Relaxed structures: GeSi7

The amount of P in GeSi7 was varied, by putting it in place of one Si atom (site 4 of 7) in cells of 32, 16 and 8 atoms. In each cell the atoms and the lattice relaxed.

P substituting for Si (site 4 of 7) in GeSi7 (Pm), 3.57% P, relaxed in r2SCAN (VASP):
32
Lattice="6.3343 0 6.6258 -6.3258 0 6.6177 6.33 -7.7378 0.004" pbc="T T T"
Si 3.555 -3.878 2.206
Si -0.396 0 2.193
Si 0.4 -3.852 4.423
Si 2.753 -3.864 4.395
Si 6.73 -3.886 4.427
Si -3.582 0 4.372
Si 0.42 0 4.397
Si 2.781 0 4.401
Si -0.366 -5.797 5.498
Ge 3.563 -5.805 5.503
Si 5.965 -5.826 5.524
Ge 9.893 -5.798 5.532
Ge -2.767 -1.933 5.499
Si -0.365 -1.911 5.52
Ge 3.563 -1.939 5.528
Si 5.964 -1.941 5.502
Si 0.419 -5.816 7.726
Si 6.749 -1.922 7.73
Si 2.789 -5.798 7.756
Si 6.712 -5.794 7.762
Si 9.078 -5.811 7.777
Si -3.542 -1.94 7.752
Si 0.381 -1.944 7.758
Si 2.748 -1.927 7.773
Si -0.407 -3.888 8.832
Si 3.559 -3.86 8.828
Si 5.923 -3.85 8.836
Si -2.748 0 8.822
P -0.398 0 8.822
Si 3.572 0 8.82
Si 2.757 -3.873 11.016
Si 0.393 0 11.016

P substituting for Si (site 4 of 7) in GeSi7 (Pm), 3.57% P, relaxed in PBEsol (GPAW):
32
Lattice="6.3327 0 6.6551 -6.3269 0 6.6496 6.3298 -7.7152 0.0028" pbc="T T T"
Si 3.554 -3.867 2.22
Si -0.396 0 2.206
Si 2.75 -3.853 4.406
Si 6.728 -3.875 4.442
Si 0.398 -3.841 4.439
Si -3.587 0 4.384
Si 0.423 0 4.407
Si 2.784 0 4.412
Si -0.363 -5.779 5.528
Ge 3.561 -5.789 5.53
Si 5.97 -5.813 5.548
Ge -2.769 -1.926 5.527
Si -0.36 -1.902 5.545
Si 5.967 -1.937 5.531
Ge 9.888 -5.78 5.561
Ge 3.558 -1.935 5.558
Si 0.419 -5.796 7.759
Si 2.789 -5.781 7.791
Si 6.705 -5.784 7.793
Si 9.073 -5.796 7.813
Si -3.541 -1.934 7.788
Si 0.375 -1.931 7.79
Si 2.743 -1.919 7.81
Si 6.748 -1.92 7.762
Si -0.41 -3.874 8.879
Si 3.557 -3.848 8.872
Si 5.92 -3.841 8.882
Si -2.748 0 8.867
P -0.402 0 8.871
Si 3.573 0 8.865
Si 2.753 -3.862 11.058
Si 0.388 0 11.064

P substituting for Si (site 4 of 7) in GeSi7 (Pm), 7.14% P, relaxed in r2SCAN (VASP):
16
Lattice="6.2825 -3.8414 -0.0022 -6.2825 -3.8414 0.0022 0.0023 3.8414 -6.6888" pbc="T T T"
Si 0.387 -1.942 -5.574
Si 0.387 1.942 -5.574
Si -3.529 -1.92 -5.543
Si 2.753 -1.921 -5.545
Si -2.72 0 -4.457
P -0.377 0 -4.455
Si 3.516 0 -4.454
Si -0.417 -3.841 -4.442
Si -3.573 -3.841 -2.265
Si 2.774 -3.841 -2.262
Si 0.417 -3.841 -2.25
Si 0.364 0 -2.224
Si -0.364 -5.745 -1.119
Ge -2.759 -1.932 -1.112
Si -0.364 -1.938 -1.119
Ge 3.523 -1.909 -1.114

P substituting for Si (site 4 of 7) in GeSi7 (Pm), 7.14% P, relaxed in PBEsol (GPAW):
16
Lattice="6.2758 -3.8447 -0.0019 -6.2758 -3.8447 0.0019 0.002 3.8447 -6.6968" pbc="T T T"
Si 0.384 -1.943 -5.579
Si 0.384 1.943 -5.579
Si -3.525 -1.921 -5.546
Si 2.751 -1.924 -5.548
Si -2.713 0 -4.464
P -0.371 0 -4.464
Si 3.509 0 -4.459
Si -0.419 -3.845 -4.445
Si -3.576 -3.845 -2.273
Si 0.421 -3.845 -2.255
Si 2.778 -3.845 -2.268
Si 0.354 0 -2.23
Si -0.359 -5.746 -1.12
Ge -2.76 -1.937 -1.112
Si -0.359 -1.943 -1.12
Ge 3.516 -1.907 -1.114

P substituting for Si (site 4 of 7) in GeSi7 (Pm), 14.3% P, relaxed in r2SCAN (VASP):
8
Lattice="0 -3.8474 0 6.2076 0 0.0043 0.0044 0 6.6964" pbc="T T T"
Si 0.37 -1.924 1.124
Si 2.73 -1.924 1.154
Si 3.509 0 2.235
P 5.829 0 2.243
Si 2.719 0 4.425
Si 0.377 0 4.455
Ge 3.465 -1.924 5.586
Si 5.849 -1.924 5.581

P substituting for Si (site 4 of 7) in GeSi7 (Pm), 14.3% P, relaxed in PBEsol (GPAW):
8
Lattice="0 -3.8527 0 6.1852 0 0.0051 0.0053 0 6.7168" pbc="T T T"
Si 0.364 -1.926 1.13
Si 2.724 -1.926 1.162
Si 3.499 0 2.241
P 5.815 0 2.251
Si 2.712 0 4.433
Si 0.369 0 4.465
Ge 3.444 -1.926 5.605
Si 5.835 -1.926 5.601
